Crystal record: Pb3CdSn2S6 (Cmmm)

The starting structure is that of PbS (Fm-3m), with 1/3 of the Pb replaced by Sn and 1/6 of the Pb replaced by Cd in one ordered arrangement.

Structure relaxed by r2SCAN in the program VASP. Relaxed separately: PBEsol (VASP) and the machine-learned potential MACE-MPA-0.

Computing times, on virtual CPUs of a shared server
Method | k-points | One run
r2SCAN (VASP) | 5×5×5 | not given
r2SCAN (GPAW) | 5×5×5 | 17 min on 8 CPUs
PBEsol (VASP) | 5×5×5 | not given
MACE-MPA-0 | n/a | under 1 s on 1 CPU
One run is the wall time to compute the 12-atom cell from scratch, at fixed geometry with those k-points, plus any analysis of its bands, orbitals and charges, which differs between methods.

A machine-learned potential finds that this structure, once disturbed, distorts and gains at least 5 meV per atom. The density of states is a broadened average over interpolated bands, and can be 20% or more from the value at the Fermi level itself. The formation energy's elemental references include the S8 molecule. A review of the runs doubts the density of states, as the average over energy may be far from the value at the Fermi level itself, and can even change the other way. A review of the runs doubts the density of states from r2SCAN (VASP) and PBEsol (VASP), as the k-mesh, or the interpolation on it, may be too coarse.

data_Pb3CdSn2S6
_symmetry_space_group_name_H-M 'Cmmm'
_symmetry_Int_Tables_number 65
_cell_length_a 5.876
_cell_length_b 17.409
_cell_length_c 5.874
_cell_angle_alpha 90
_cell_angle_beta 90
_cell_angle_gamma 90
loop_
_atom_site_label
_atom_site_fract_x
_atom_site_fract_y
_atom_site_fract_z
S1 0 0.5 0.5
S2 0 0.1696 0.5
S3 0 0.3489 0
S4 0 0 0
Cd1 0 0.5 0
Sn1 0 0.3383 0.5
Pb1 0 0.1641 0
Pb2 0 0 0.5

Formation energy (eV/atom): r2SCAN gives −0.573, PBEsol gives −0.502, MACE-MPA-0 gives −0.476
Volume per atom (Å³): r2SCAN gives 25.04, PBEsol gives 24.13, MACE-MPA-0 gives 25.50
Density of states within 0.4 eV of E_F (states/eV per atom): r2SCAN gives 0.03, PBEsol gives 0.06

It has no band gap in r2SCAN.

At 0 K, MACE-MPA-0 finds it unstable, with imaginary vibration at the zone centre (down to 94i cm⁻¹).